Relaxed structures: CdTeMoO6

In CdTeMoO6, one Cd atom in 4 was replaced by Al, Cu or Zn. All runs used one cell of 36 atoms, in which the atoms and the lattice relaxed.

Al substituting for Cd in CdTeMoO6 (P-421m), 1 in 4, spin-polarized, relaxed in PBE+D3(BJ) (VASP):
{"group": "I-4", "cell": {"a": 7.399, "c": 17.87}, "sites": [["Al", "2a", 0, 0, 0], ["Cd", "2b", 0, 0, 0.5], ["Cd", "4f", 0, 0.5, 0.5031], ["Mo", "8g", 0.2355, 0.2384, 0.6579], ["O", "8g", 0.0218, 0.2685, 0.6012], ["O", "8g", 0.0418, 0.2616, 0.1096], ["O", "8g", 0.0481, 0.2517, 0.4334], ["O", "8g", 0.0541, 0.7732, 0.2817], ["O", "8g", 0.0636, 0.2077, 0.9498], ["O", "8g", 0.0689, 0.7405, 0.7872], ["Te", "8g", 0.2332, 0.7559, 0.1309]]}

Cu substituting for Cd in CdTeMoO6 (P-421m), 1 in 4, spin-polarized, relaxed in PBE+D3(BJ) (VASP):
{"group": "I-4", "cell": {"a": 7.458, "c": 17.978}, "sites": [["Cd", "2b", 0, 0, 0.5], ["Cd", "4f", 0, 0.5, 0.5008], ["Cu", "2a", 0, 0, 0], ["Mo", "8g", 0.2383, 0.7562, 0.342], ["O", "8g", 0.0316, 0.259, 0.6028], ["O", "8g", 0.0336, 0.2595, 0.1112], ["O", "8g", 0.0425, 0.2497, 0.4319], ["O", "8g", 0.0617, 0.7669, 0.2799], ["O", "8g", 0.071, 0.2309, 0.95], ["O", "8g", 0.0713, 0.7431, 0.7876], ["Te", "8g", 0.2419, 0.7546, 0.1287]]}

Zn substituting for Cd in CdTeMoO6 (P-421m), 1 in 4, relaxed in PBE+D3(BJ) (VASP):
{"group": "I-4", "cell": {"a": 7.447, "c": 18.059}, "sites": [["Cd", "2b", 0, 0, 0.5], ["Cd", "4f", 0, 0.5, 0.5024], ["Mo", "8g", 0.2423, 0.7568, 0.3417], ["O", "8g", 0.0295, 0.2595, 0.604], ["O", "8g", 0.0356, 0.2586, 0.1104], ["O", "8g", 0.0474, 0.2508, 0.434], ["O", "8g", 0.0625, 0.7651, 0.2814], ["O", "8g", 0.0628, 0.2296, 0.9451], ["O", "8g", 0.0699, 0.7442, 0.786], ["Te", "8g", 0.2409, 0.7537, 0.1296], ["Zn", "2a", 0, 0, 0]]}
